Relaxed structures: Ta2N

In Ta2N, every Ta atom was replaced by V, Cr or Nb. Each began in the structure of Ta2N, and the atoms and the lattice relaxed within its symmetry.

Cr2N (P-31m), held on the lattice of Ta2N, spin-polarized, relaxed in PBEsol (VASP):
{"group": "P-31m", "cell": {"a": 5.267, "c": 4.917}, "sites": [["Cr", "6k", 0, 0.3009, 0.6958], ["N", "1a", 0, 0, 0], ["N", "2d", "1/3", "2/3", 0.5]]}
